Cubic Ni4SnGeO8 from first principles

The starting structure is that of Ni4TiGeO8 (F-43m), with Ti replaced by Sn.

VASP relaxed the atoms and the lattice in PBE+U, with PBE PAW potentials (O, Ni_pv, Ge_d, Sn_d), a 520 eV cutoff, Gaussian smearing of 0.05 eV, U = 6.2 eV on Ni d and 4×4×4 k-points along the computed cell's own vectors. r2SCAN was run once at that geometry, with no U, from the same starting spins. The spins are collinear and spin–orbit coupling is left out, so no moment has an orbital part. An atom's moment is the part within a sphere round it, so the atoms' moments needn't add up to the cell's. In a test, such moments on V to Ni lay typically 0.2 to 0.4 μB from measured ordered moments. In a test, a search of spin orders like the one below ended with antiparallel spins for three in four known antiferromagnets, and with parallel ones for seven in eight ferromagnets.

Computing times, on virtual CPUs of a shared Intel Xeon server
Method | k-points | Work | Runs | Total CPU time
PBE+U (VASP) | 4×4×4 | 1 cell of 28 atoms, relaxed | 7 | 2.6 h
r2SCAN (VASP) | 4×4×4 | 1 cell of 28 atoms, fixed geometry | 1 | 79 min
A total includes any relaxation, mostly from another method's geometry, and further runs for band edges, spin states, other properties or references, whose cells and meshes can differ.

The PBE+U formation energy is against the pure elements, each relaxed by the same method but with no U on Ni. It includes the fitted corrections of Wang et al. (2021) that the Materials Project uses: −0.687 eV for each O and −2.541 eV for each Ni. In a test on known compounds, such values lay typically 0.05 eV per atom from measured enthalpies, and over 0.18 in one case of ten. It doesn't show whether the crystal is stable against other compounds.

The crystal is cubic (F-43m). Its 28-atom cell in extended XYZ format, in Å:
28
Lattice="0 4.2395 4.2395 4.2395 -4.2395 0 4.2395 8.479 -4.2395" pbc="T T T"
O 1.14 3.1 3.1
O 1.14 1.14 1.14
O 3.1 1.14 3.1
O 3.1 3.1 1.14
O 5.309 -1.069 -1.069
O 5.309 1.069 1.069
O 3.17 1.069 -1.069
O 3.17 -1.069 1.069
O 5.379 3.1 -1.14
O 5.379 5.379 1.14
O 3.1 5.379 -1.14
O 7.339 3.1 -3.1
O 5.309 7.41 -1.069
O 5.309 5.309 -3.17
O 7.41 5.309 -1.069
O 3.17 7.41 1.069
Ni 3.18 1.059 1.059
Ni 3.18 3.18 3.18
Ni 1.059 3.18 1.059
Ni 5.299 1.059 -1.059
Ni 3.18 9.538 1.059
Ni 3.18 7.42 -1.059
Ni 5.299 7.42 1.059
Ni 5.299 9.538 -1.059
Ge 2.12 6.359 2.12
Ge 6.359 6.359 -2.12
Sn 0 0 0
Sn 4.239 4.239 0

Spin moments in μB, in the same order of atoms:
PBE+U: 0.03 0.03 0.03 0.08 0.07 0.07 0.07 0.06 −0.03 −0.03 −0.03 −0.08 −0.07 −0.07 −0.07 −0.06 1.78 1.78 1.78 1.78 −1.78 −1.78 −1.78 −1.78 0.02 −0.02 0.00 0.00
r2SCAN: 0.04 0.04 0.04 0.13 0.10 0.10 0.10 0.10 −0.04 −0.04 −0.04 −0.13 −0.10 −0.10 −0.10 −0.10 1.66 1.66 1.66 1.67 −1.66 −1.66 −1.66 −1.67 0.02 −0.02 0.00 0.00

Property | Method and value
Net spin moment of the 28-atom cell | PBE+U gives 0.00 μB, r2SCAN gives 0.00 μB
Formation energy | PBE+U gives −1.619 eV/atom
Volume | PBE+U gives 10.89 Å³ per atom

In PBE+U the state given has antiparallel spins that cancel, and a gap at the computed k-points. Its spins started with sizes of 3 μB on Ni. The cell was doubled to hold this order. The crystal was first relaxed from a start with parallel spins, and two other patterns of signs were then tried at that geometry. The lower lay 3 meV per atom of Ni below the first state, so it was relaxed in its turn and is the one given. The first had parallel spins, with a net moment of 16.00 μB for this cell. So small a difference leaves the true order open. The relaxation kept the symmetry of the atoms and their starting spins. Any distortions of under 0.02 Å were then averaged out.